Tetragonal In5N2P2As from first principles

The starting structure is that of InP (F-43m), with 1/5 of the P replaced by As and 2/5 of the P replaced by N in one ordered arrangement.

How was it computed?
The geometry is from PBEsol (VASP, 520 eV cutoff) under symmetry constraints. Values from the machine-learned potential PET-OMAD-S follow a separate relaxation.

Computing times, on virtual CPUs of a shared server
Method | k-points | One run
PBEsol (VASP) | 6×6×6 | 4.1 min on 1 CPU
PET-OMAD-S | n/a | under 1 s on 1 CPU
One run is the wall time to compute the 10-atom cell from scratch, at fixed geometry with those k-points, plus any analysis of its bands, orbitals and charges, which differs between methods.

The formation energy's elemental references include orthorhombic P.

What does the calculation predict?
Method | Formation energy (eV/atom) | Volume per atom (Å³) | Bulk modulus (GPa) | Highest TO phonon at Γ (cm⁻¹)
PBEsol | 0.022 | 21.46 | n/a | 431
PET-OMAD-S | 0.014 | 21.50 | 82 | 437

It has no band gap in PBEsol. mBJ in the program VASP has no result, as it failed a test of convergence.

What is known of its stability?
At 0 K, PBEsol finds no imaginary vibration at the zone centre. In PBEsol it is unstable against its elements.

Where are the atoms?
The crystal is tetragonal (I-4m2). Its primitive cell in POSCAR format:
In5N2P2As
1.0
0 -3.9443 0
-3.9443 0 0
1.9721 -1.9721 -13.7921
N P As In
2 2 1 5
Direct
0.1509 0.3491 0.6981
0.3491 0.1509 0.3019
0.5558 0.9442 0.8883
0.9442 0.5558 0.1117
0.75 0.75 0.5
0.8097 0.1903 0.3806
0.1903 0.8097 0.6194
0.6119 0.3881 0.7762
0 0 0
0.3881 0.6119 0.2238